Relaxed structures: InGaN2

A uniaxial stress strained InGaN2 along [0001]. Positive strain is tensile. Indices refer to the conventional cell of the ordered crystal (P3m1). The atoms and the rest of the lattice relaxed, so that the only stress is the imposed one.

InGaN2 (P3m1), -1.2% uniaxial strain along [0001], relaxed in PBEsol (VASP):
{"group": "P3m1", "cell": {"a": 3.365, "c": 5.435}, "sites": [["Ga", "1a", 0, 0, 0.5009], ["In", "1c", "2/3", "1/3", 0.9992], ["N", "1a", 0, 0, 0.8532], ["N", "1c", "2/3", "1/3", 0.3967]]}

InGaN2 (P3m1), +1.2% uniaxial strain along [0001], relaxed in PBEsol (VASP):
{"group": "P3m1", "cell": {"a": 3.344, "c": 5.567}, "sites": [["Ga", "1a", 0, 0, 0.5033], ["In", "1c", "2/3", "1/3", 0.0021], ["N", "1a", 0, 0, 0.8503], ["N", "1c", "2/3", "1/3", 0.3943]]}

InGaN2 (P3m1), +2.4% uniaxial strain along [0001], relaxed in PBEsol (VASP):
{"group": "P3m1", "cell": {"a": 3.335, "c": 5.633}, "sites": [["Ga", "1a", 0, 0, 0.5044], ["In", "1c", "2/3", "1/3", 0.0033], ["N", "1a", 0, 0, 0.849], ["N", "1c", "2/3", "1/3", 0.3933]]}

InGaN2 (P3m1), +2.4% uniaxial strain along [0001], other dimensions held, relaxed in PBEsol (VASP):
{"group": "P3m1", "cell": {"a": 3.354, "c": 5.633}, "sites": [["Ga", "1a", 0, 0, 0.5042], ["In", "1c", "2/3", "1/3", 0.0024], ["N", "1a", 0, 0, 0.8498], ["N", "1c", "2/3", "1/3", 0.3936]]}
